Relaxed structures: TaNb4Si3

Films of TaNb4Si3 were cut with (100) or (101) faces. Each has the bulk's composition, and bare surfaces. Indices refer to the conventional cell of the ordered crystal (I4/mcm). The in-plane lattice was held at the bulk's, and all atoms relaxed.

TaNb4Si3 (I4/mcm), relaxed in PBEsol:
{"group": "I4/mcm", "cell": {"a": 9.964, "c": 5.061}, "sites": [["Nb", "16k", 0.0763, 0.22, 0.5], ["Si", "4a", 0, 0, 0.25], ["Si", "8h", 0.1642, 0.3358, 0], ["Ta", "4b", 0, 0.5, 0.25]]}

The (100) surface of TaNb4Si3 (I4/mcm), 10.0 Å film, relaxed in r2SCAN:
32
Lattice="10.0204 0.0001 0 -0.0001 5.0926 0 0 0 22.3654" pbc="T T F"
Nb 4.278 0 6.645
Nb 5.742 2.546 6.645
Si 1.784 0 7.126
Si 8.236 2.546 7.126
Nb 7.205 0 7.847
Nb 2.816 2.546 7.847
Ta 0 1.273 8.601
Ta 0 3.819 8.601
Si 5.01 1.273 8.736
Si 5.01 3.819 8.736
Nb 2.868 0 9.552
Nb 7.152 2.546 9.552
Si 8.375 0 10.228
Si 1.646 2.546 10.228
Nb 5.77 0 10.934
Nb 4.251 2.546 10.934
Nb 0.76 0 11.432
Nb 9.261 2.546 11.432
Si 3.365 0 12.137
Si 6.656 2.546 12.137
Nb 7.879 0 12.813
Nb 2.142 2.546 12.813
Si 0 1.273 13.629
Si 0 3.819 13.629
Ta 5.01 1.273 13.764
Ta 5.01 3.819 13.764
Nb 2.195 0 14.518
Nb 7.826 2.546 14.518
Si 6.794 0 15.24
Si 3.226 2.546 15.24
Nb 9.288 0 15.72
Nb 0.732 2.546 15.72

The (100) surface of TaNb4Si3 (I4/mcm), 10.0 Å film, relaxed in PBEsol:
32
Lattice="9.964 0 0 -0.0001 5.0614 0 0 0 22.3654" pbc="T T F"
Nb 4.277 0 6.669
Nb 5.687 2.531 6.669
Si 1.789 0 7.141
Si 8.175 2.531 7.141
Nb 7.17 0 7.861
Nb 2.794 2.531 7.861
Ta 0 1.265 8.612
Ta 0 3.796 8.612
Si 4.982 1.265 8.758
Si 4.982 3.796 8.758
Nb 2.846 0 9.56
Nb 7.118 2.531 9.56
Si 8.321 0 10.239
Si 1.643 2.531 10.239
Nb 5.739 0 10.941
Nb 4.225 2.531 10.941
Nb 0.757 0 11.424
Nb 9.207 2.531 11.424
Si 3.339 0 12.127
Si 6.625 2.531 12.127
Nb 7.828 0 12.805
Nb 2.136 2.531 12.805
Si 0 1.265 13.607
Si 0 3.796 13.607
Ta 4.982 1.265 13.754
Ta 4.982 3.796 13.754
Nb 2.188 0 14.504
Nb 7.776 2.531 14.504
Si 6.771 0 15.224
Si 3.193 2.531 15.224
Nb 9.259 0 15.697
Nb 0.705 2.531 15.697

The (101) surface of TaNb4Si3 (I4/mcm), 9.0 Å film, relaxed in r2SCAN:
32
Lattice="7.5292 0 0 -0.8611 7.4798 0 0 0 21.3377" pbc="T T F"
Nb 1.059 2.106 6.785
Si 3.45 5.951 7.111
Ta 3.572 3.37 7.184
Si -0.36 7.072 7.154
Nb 5.684 0.776 7.31
Si 6.43 3.264 7.643
Nb 1.105 4.837 7.553
Nb 2.863 0.438 8.099
Nb 5.603 5.541 8.63
Si 2.065 2.721 9.219
Nb -0.063 1.113 9.396
Ta 4.665 2.583 9.451
Si 0.447 6.36 9.535
Nb 2.854 5.22 9.722
Si 5.092 0.008 9.964
Nb -0.115 3.878 10.281
Nb 2.697 0.534 11.057
Si 5.019 4.403 11.374
Nb 6.396 6.671 11.616
Si 1.273 5.531 11.802
Ta 5.446 1.828 11.887
Nb 2.644 3.298 11.941
Si 0.516 1.691 12.119
Nb 3.646 6.35 12.708
Nb -0.282 3.973 13.238
Si 3.681 1.147 13.695
Nb 0.616 7.054 13.785
Nb 4.426 3.635 14.027
Ta 6.538 1.042 14.154
Si 2.08 4.819 14.184
Si 5.799 5.94 14.226
Nb 1.522 2.305 14.552

The (101) surface of TaNb4Si3 (I4/mcm), 9.0 Å film, relaxed in PBEsol:
32
Lattice="7.4863 0.0004 0 -0.8558 7.4372 0 0 0 21.3377" pbc="T T F"
Nb 1.06 2.094 6.802
Si 3.43 5.918 7.134
Ta 3.549 3.341 7.208
Si -0.364 7.025 7.164
Nb 5.644 0.767 7.328
Nb 1.095 4.804 7.569
Si 6.402 3.244 7.671
Nb 2.841 0.437 8.111
Nb 5.57 5.511 8.648
Si 2.045 2.702 9.238
Nb -0.066 1.108 9.4
Ta 4.637 2.567 9.46
Si 0.443 6.323 9.54
Nb 2.84 5.188 9.728
Si 4.209 7.435 9.97
Nb -0.117 3.852 10.287
Nb 2.684 0.534 11.051
Si 4.989 4.388 11.368
Nb 6.357 6.636 11.61
Si 1.268 5.501 11.797
Ta 5.416 1.82 11.878
Nb 2.633 3.278 11.937
Si 0.522 1.685 12.1
Nb 3.627 6.313 12.69
Nb -0.274 3.949 13.226
Si 3.651 1.143 13.667
Nb 0.616 7.02 13.769
Nb 4.409 3.619 14.009
Ta 6.504 1.045 14.129
Si 2.075 4.798 14.174
Si 5.767 5.906 14.204
Nb 1.507 2.292 14.536
